Computed properties of NaSbSSe (R3m)

The starting structure is that of PbSe (Fm-3m), with half of the Se replaced by S and Pb replaced by equal parts of Na and Sb in one ordered arrangement.

How was it computed?
Structure relaxed by PBE in the program VASP. Also run on that structure: the hybrid HSE06@PBE (GPAW). Relaxed separately: the machine-learned potential PET-OMat-S.

Computing times, on virtual CPUs of a shared server
Method | k-points | One run
PBE (VASP) | 8×8×8 | not given
r2SCAN (VASP) | 8×8×8 | not given
HSE06@PBE (GPAW) | 4×4×4 | 2.9 min on 2 CPUs
PET-OMat-S | n/a | under 1 s on 1 CPU
One run is the wall time to compute the 4-atom cell from scratch, at fixed geometry with those k-points, plus any analysis of its bands, orbitals and charges, which differs between methods.

The HSE06@PBE k-mesh misses a band edge, which was reached by a step of 0.28 eV along the PBE bands. The formation energy's elemental references include the S8 molecule.

Where are the atoms?
data_NaSbSSe
_symmetry_space_group_name_H-M 'R3m'
_symmetry_Int_Tables_number 160
_cell_length_a 4.065
_cell_length_b 4.065
_cell_length_c 20.824
_cell_angle_alpha 90
_cell_angle_beta 90
_cell_angle_gamma 120
loop_
_atom_site_label
_atom_site_fract_x
_atom_site_fract_y
_atom_site_fract_z
Na1 0 0 0.9948
S1 0 0 0.2447
Se1 0 0 0.7567
Sb1 0 0 0.5039

What does the calculation predict?
Property | Method and value
Band gap (eV) | PBE gives 0.83, HSE06@PBE gives 1.39
Formation energy (eV/atom) | PBE gives −0.641, PET-OMat-S gives −0.641
Volume per atom (Å³) | PBE gives 24.83, PET-OMat-S gives 24.89
Bulk modulus (GPa) | PBE gives 39, PET-OMat-S gives 38
Harmonic-mean electron mass (m_e) | PBE gives 0.199
Shear modulus (GPa) | PBE gives 23, PET-OMat-S gives 21

In PBE the gap is indirect; the valence edge is mainly S p and Se p; the conduction edge is mainly Sb p.

What is known of its stability?
At 0 K, PBE finds no imaginary vibration at the zone centre, though PET-OMat-S finds a vibration that is very soft or unstable.